Crystal record: Ir3PtGa4 (P4/mmm)

The starting structure is a calculated one from the Alexandria database (agm005982132).

Structure relaxed by r2SCAN in our DFT code. Relaxed separately: the hybrid HSE06 (our DFT code), PBEsol (our DFT code) and the machine-learned potential PET-OMat-S.

Computing times, on virtual CPUs of a shared AMD EPYC server
Method | k-points | One run
r2SCAN (our DFT code) | 14×14×3 | 50 s on 1 CPU
r2SCAN (GPAW) | 14×14×3 | not given
PBEsol (our DFT code) | 14×14×3 | 35 s on 1 CPU
r2SCAN+SOC (our DFT code) | 14×14×3 | 56 s on 2 CPUs
HISS+SOC (our DFT code) | 11×11×3 | 1.9 min on 16 CPUs
HSE06 (our DFT code) | 11×11×3 | 25 s on 8 CPUs
PET-OMat-S | n/a | under 1 s on 1 CPU
One run is the wall time to compute the 8-atom cell from scratch, at fixed geometry with those k-points, plus any analysis of its bands, orbitals and charges, which differs between methods.

HSE06 tends to make a metal's bands too wide and its moments too large, so a GGA is often nearer to measurement. The density of states is a broadened average over interpolated bands, and can be 20% or more from the value at the Fermi level itself.

The crystal is tetragonal (P4/mmm). Its primitive cell in POSCAR format:
Ir3PtGa4
1.0
2.9016 0 0
0 2.9016 0
0 0 13.4268
Ga Ir Pt
4 3 1
Direct
0.5 0.5 0.1219
0.5 0.5 0.8781
0.5 0.5 0.366
0.5 0.5 0.634
0 0 0
0 0 0.2448
0 0 0.7552
0 0 0.5

Property | Method and value
Formation energy (eV/atom) | r2SCAN gives −0.456, HSE06 gives −0.605, PBEsol gives −0.432, PET-OMat-S gives −0.404
Volume per atom (Å³) | r2SCAN gives 14.13, HSE06 gives 14.10, PBEsol gives 14.02, PET-OMat-S gives 14.59
Bulk modulus (GPa) | PBEsol gives 228, PET-OMat-S gives 196
Density of states at E_F (states/eV per atom) | r2SCAN gives 0.21, HSE06 gives 0.16, PBEsol gives 0.24
Shear modulus (GPa) | PBEsol gives 60, PET-OMat-S gives 50
Debye temperature from elasticity (K) | PBEsol gives 273, PET-OMat-S gives 251

It has no band gap in r2SCAN. It has none in HISS+SOC or HSE06 either. VdW-DF2 in the program VASP disagrees on the volume per atom, giving 15.99 Å³.

At 0 K, PBEsol finds no imaginary vibration at the zone centre, though PET-OMat-S finds it unstable, with imaginary vibration in a supercell of 32 atoms (down to 26i cm⁻¹).